ErY3Cr16P4 (P6/mmm)

The starting structure is that of NdY3Co16B4 (P6/mmm), with Nd replaced by Er, Co replaced by Cr, and B replaced by P.

Method
VASP relaxed the atoms and the lattice in PBE, with PBE PAW potentials (P, Cr_pv, Y_sv, Er_3), a 520 eV cutoff, Gaussian smearing of 0.1 eV and 6×6×2 k-points along the computed cell's own vectors. The spins are collinear and spin–orbit coupling is left out, so no moment has an orbital part. An atom's moment is the part within a sphere round it, so the atoms' moments needn't add up to the cell's.

Computing times, on virtual CPUs of a shared server
Method | k-points | Work | Runs | Total CPU time
PBE (VASP) | 6×6×2 | 1 cell of 24 atoms, relaxed | 3 | 4.6 h
A total includes any relaxation, mostly from another method's geometry, and further runs for band edges, spin states, other properties or references, whose cells and meshes can differ.

The 4f electrons of Er are frozen in the core, as in Er³⁺, so no computed moment includes theirs. By Hund's rules the free ion has 9 μB, from spin and orbit together, and a crystal's field can lower that. The PBE formation energy is against the pure elements, each relaxed by the same method, and has no fitted corrections. In a test on known compounds, such values lay typically 0.05 eV per atom from measured enthalpies, and over 0.18 in one case of ten. It doesn't show whether the crystal is stable against other compounds.

Structure
The crystal is hexagonal (P6/mmm). Its 24-atom cell in POSCAR format:
ErY3Cr16P4
1.0
5.1278 0 0
-2.5639 4.4408 0
0 0 15.2981
P Cr Y Er
4 16 3 1
Direct
0.3333 0.6667 0.7503
0.3333 0.6667 0.2497
0.6667 0.3333 0.7503
0.6667 0.3333 0.2497
0.5 0 0.8725
0.5 0 0.372
0 0.5 0.8725
0 0.5 0.372
0.5 0.5 0.8725
0.5 0.5 0.372
0.5 0 0.628
0.5 0 0.1275
0 0.5 0.628
0 0.5 0.1275
0.5 0.5 0.628
0.5 0.5 0.1275
0.3333 0.6667 0
0.3333 0.6667 0.5
0.6667 0.3333 0
0.6667 0.3333 0.5
0 0 0.5
0 0 0.7504
0 0 0.2496
0 0 0

Spin moments in μB, without the 4f electrons of Er, in the same order of atoms:
PBE: 0.00 0.00 0.00 0.00 0.00 0.00 0.00 0.00 0.00 0.00 0.00 0.00 0.00 0.00 0.00 0.00 0.00 0.00 0.00 0.00 0.00 0.00 0.00 0.00

Results
Net spin moment of the 24-atom cell, without the 4f electrons of Er: PBE gives 0.00 μB
Formation energy: PBE gives −0.126 eV/atom
Volume: PBE gives 14.52 Å³ per atom

In PBE the state given has no atom with a moment of 0.1 μB or more, and no gap or one of under 0.1 eV. Its spins started with sizes of 3 μB on Cr. The crystal was relaxed from a start with parallel spins. No antiparallel start was tried, and one might keep its moments. The relaxation kept the symmetry of the atoms and their starting spins. Any distortions of under 0.02 Å were then averaged out.